Relaxed structures: TiS2

Sheets with different numbers of (0001) layers were taken from layered TiS2, stacked as in the bulk. Each sheet stands free in vacuum, and its atoms and in-plane lattice relaxed.

A sheet of TiS2 (P-3m1), 1 layer, relaxed in PBE+D3(BJ) (VASP):
3
Lattice="3.3667 0 0 -1.6834 2.9157 0 0 0 15.8579" pbc="T T F"
S 0 1.944 6.496
Ti 0 0 7.929
S 1.683 0.972 9.362

A sheet of TiS2 (P-3m1), 1 layer, relaxed in LDA (SIESTA):
3
Lattice="3.3288 0 0 -1.6644 2.8828 0 0 0 15.8579" pbc="T T F"
S 0 1.922 6.509
Ti 0 0 7.929
S 1.664 0.961 9.349

A sheet of TiS2 (P-3m1), 2 layers, relaxed in PBE+D3(BJ) (VASP):
6
Lattice="3.3607 0 0 -1.6804 2.9105 0 0 0 21.3598" pbc="T T F"
S 0 1.94 6.451
Ti 0 0 7.89
S 1.68 0.97 9.317
S 0 1.94 12.042
Ti 0 0 13.47
S 1.68 0.97 14.908

A sheet of TiS2 (P-3m1), 2 layers, relaxed in LDA (SIESTA):
6
Lattice="3.3255 0 0 -1.6627 2.88 0 0 0 21.3598" pbc="T T F"
S 0 1.92 6.526
Ti 0 0 7.95
S 1.663 0.96 9.372
S 0 1.92 11.987
Ti 0 0 13.41
S 1.663 0.96 14.834

A sheet of TiS2 (P-3m1), 3 layers, relaxed in PBE+D3(BJ) (VASP):
9
Lattice="3.3589 0 0 -1.6794 2.9089 0 0 0 26.8616" pbc="T T F"
S 0 1.939 6.42
Ti 0 0 7.86
S 1.679 0.97 9.287
S 0 1.939 12
Ti 0 0 13.431
S 1.679 0.97 14.861
S 0 1.939 17.574
Ti 0 0 19.002
S 1.679 0.97 20.442

A sheet of TiS2 (P-3m1), 3 layers, relaxed in LDA (SIESTA):
9
Lattice="3.3243 0 0 -1.6621 2.8789 0 0 0 26.8616" pbc="T T F"
S 0 1.919 6.533
Ti 0 0 7.958
S 1.662 0.96 9.381
S 0 1.919 12.005
Ti 0 0 13.431
S 1.662 0.96 14.856
S 0 1.919 17.48
Ti 0 0 18.904
S 1.662 0.96 20.328

A sheet of TiS2 (P-3m1), 4 layers, relaxed in PBE+D3(BJ) (VASP):
12
Lattice="3.358 0 0 -1.679 2.9082 0 0 0 32.3635" pbc="T T F"
S 0 1.939 6.395
Ti 0 0 7.836
S 1.679 0.969 9.263
S 0 1.939 11.972
Ti 0 0 13.404
S 1.679 0.969 14.833
S 0 1.939 17.53
Ti 0 0 18.96
S 1.679 0.969 20.391
S 0 1.939 23.1
Ti 0 0 24.528
S 1.679 0.969 25.968

A sheet of TiS2 (P-3m1), 4 layers, relaxed in LDA (SIESTA):
12
Lattice="3.3244 0 0 -1.6622 2.879 0 0 0 32.3635" pbc="T T F"
S 0 1.919 6.568
Ti 0 0 7.992
S 1.662 0.96 9.416
S 0 1.919 12.028
Ti 0 0 13.452
S 1.662 0.96 14.877
S 0 1.919 17.486
Ti 0 0 18.911
S 1.662 0.96 20.336
S 0 1.919 22.948
Ti 0 0 24.371
S 1.662 0.96 25.795
